Monoclinic La2ScAlO6 from first principles

This crystal was derived from LaYO3 (P21/m; itself made from La2O3 by substitution) by replacing Y by Lu, then replacing 50% of the Lu by Sc in an ordered pattern, then replacing Lu by Al.

Method
We optimised the atoms and lattice with plane-wave PBEsol in VASP, keeping the symmetry. For comparison we relaxed it with the machine-learned potential PET-OMat-S.

Computing times, on virtual CPUs of a shared server
Method | k-points | One run
PBEsol (VASP) | 5×8×5 | 4.3 min on 2 CPUs
PET-OMat-S | n/a | under 1 s on 1 CPU
One run is the wall time to compute the 10-atom cell from scratch, at fixed geometry with those k-points, plus any analysis of its bands, orbitals and charges, which differs between methods.

Structure
{"space_group": "Pm (No. 6)", "abc_angstrom": [5.867, 3.939, 6.778], "angles": [90, 108.51, 90], "sites": [["O", "1b", 0.7009, 0.5, 0.6783], ["O", "1a", 0.3409, 0, 0.3463], ["O", "1a", 0.6734, 0, 0.1104], ["O", "1a", 0.038, 0, 0.6396], ["O", "1b", 0.9466, 0.5, 0.382], ["O", "1b", 0.2973, 0.5, 0.8657], ["Sc", "1a", 0.9985, 0, 0.3309], ["Al", "1b", 0.0023, 0.5, 0.6693], ["La", "1b", 0.4996, 0.5, 0.2279], ["La", "1a", 0.5025, 0, 0.7496]]}

Properties
Band gap (eV): PBEsol gives 3.84
Formation energy (eV/atom): PBEsol gives −3.422
Volume per atom (Å³): PBEsol gives 14.86, PET-OMat-S gives 15.52
Bulk modulus (GPa): PET-OMat-S gives 89
Harmonic-mean electron mass (m_e): PBEsol gives 0.627

In PBEsol the gap is direct; the valence edge is mainly O p.

Stability
At 0 K, PET-OMat-S finds no imaginary vibration in a supercell of 40 atoms.